Relaxed structures: TiMoCS

In TiMoCS, every Ti atom was replaced by Mn, Ge or Zr. Each began in the structure of TiMoCS, and the atoms and the lattice relaxed within its symmetry.

ZrMoCS (P-6m2), relaxed in PBE (VASP):
{"group": "P-6m2", "cell": {"a": 3.346, "c": 11.692}, "sites": [["C", "2g", 0, 0, 0.2649], ["Mo", "2i", "2/3", "1/3", 0.3481], ["S", "1d", "1/3", "2/3", 0.5], ["S", "1e", "2/3", "1/3", 0], ["Zr", "2h", "1/3", "2/3", 0.1584]]}

ZrMoCS (P-6m2), held on the lattice of TiMoCS, relaxed in PBE (VASP):
{"group": "P-6m2", "cell": {"a": 3.213, "c": 11.361}, "sites": [["C", "2g", 0, 0, 0.2645], ["Mo", "2i", "2/3", "1/3", 0.3525], ["S", "1d", "1/3", "2/3", 0.5], ["S", "1e", "2/3", "1/3", 0], ["Zr", "2h", "1/3", "2/3", 0.1561]]}
